Hf4SnS8Te2 (P3m1)

Hf4SnS8Te2 was derived from Hf4ZrS8Te2 (P3m1; itself made from HfS2 by substitution) by replacing Zr by Sn.

Method
We optimised the atoms and lattice with plane-wave rVV10 in our DFT code, keeping the symmetry. We then ran the hybrid HSE06 (our DFT code) and MVS (VASP) on the result.

Computing times, on virtual CPUs of a shared AMD EPYC server
Method | k-points | One run
rVV10 (our DFT code) | 10×10×1 | 66 s on 1 CPU
MVS (VASP) | 10×10×1 | not given
r2SCAN+rVV10 (our DFT code) | 10×10×1 | 51 s on 2 CPUs
HSE03 (our DFT code) | 6×6×1 | 74 s on 4 CPUs
HSE06 (our DFT code) | 10×10×1 | 2.2 min on 8 CPUs
One run is the wall time to compute the 15-atom cell from scratch, at fixed geometry with those k-points, plus any analysis of its bands, orbitals and charges, which differs between methods.

The formation energy's elemental references include the S8 molecule. HSE06 tends to make a metal's bands too wide and its moments too large, so a GGA is often nearer to measurement. MVS is the meta-GGA “made very simple”, a forerunner of SCAN. The density of states is a broadened average over interpolated bands, and can be 20% or more from the value at the Fermi level itself. The geometry comes from the rVV10 functional, which tends to make lattice constants too large, by up to about 3%.

Structure
data_Hf4SnS8Te2
_symmetry_space_group_name_H-M 'P3m1'
_symmetry_Int_Tables_number 156
_cell_length_a 3.722
_cell_length_b 3.722
_cell_length_c 30.802
_cell_angle_alpha 90
_cell_angle_beta 90
_cell_angle_gamma 120
loop_
_atom_site_label
_atom_site_fract_x
_atom_site_fract_y
_atom_site_fract_z
S1 0.6667 0.3333 0.1664
S2 0.6667 0.3333 0.355
S3 0.3333 0.6667 0.2594
S4 0.6667 0.3333 0.5439
S5 0.3333 0.6667 0.4479
S6 0.3333 0.6667 0.6371
S7 0.6667 0.3333 0.9415
S8 0.3333 0.6667 0.8477
Sn1 0 0 0.9902
Te1 0.3333 0.6667 0.0621
Te2 0.6667 0.3333 0.74
Hf1 0 0 0.2131
Hf2 0 0 0.4015
Hf3 0 0 0.5902
Hf4 0 0 0.804

Properties
Formation energy (eV/atom): rVV10 gives −1.286
Volume per atom (Å³): rVV10 gives 24.64
Density of states within 0.4 eV of E_F (states/eV per atom): rVV10 gives 0.30, HSE06 gives 0.23, MVS gives 0.25
Highest phonon at Γ (cm⁻¹): rVV10 gives 312

It has no band gap in rVV10, and the states at the Fermi level are mainly Te p and Hf d. It has none in HSE06 either.

Stability
At 0 K, rVV10 finds a vibration that is very soft or unstable, though r2SCAN+rVV10 in our DFT code finds no imaginary vibration at the zone centre.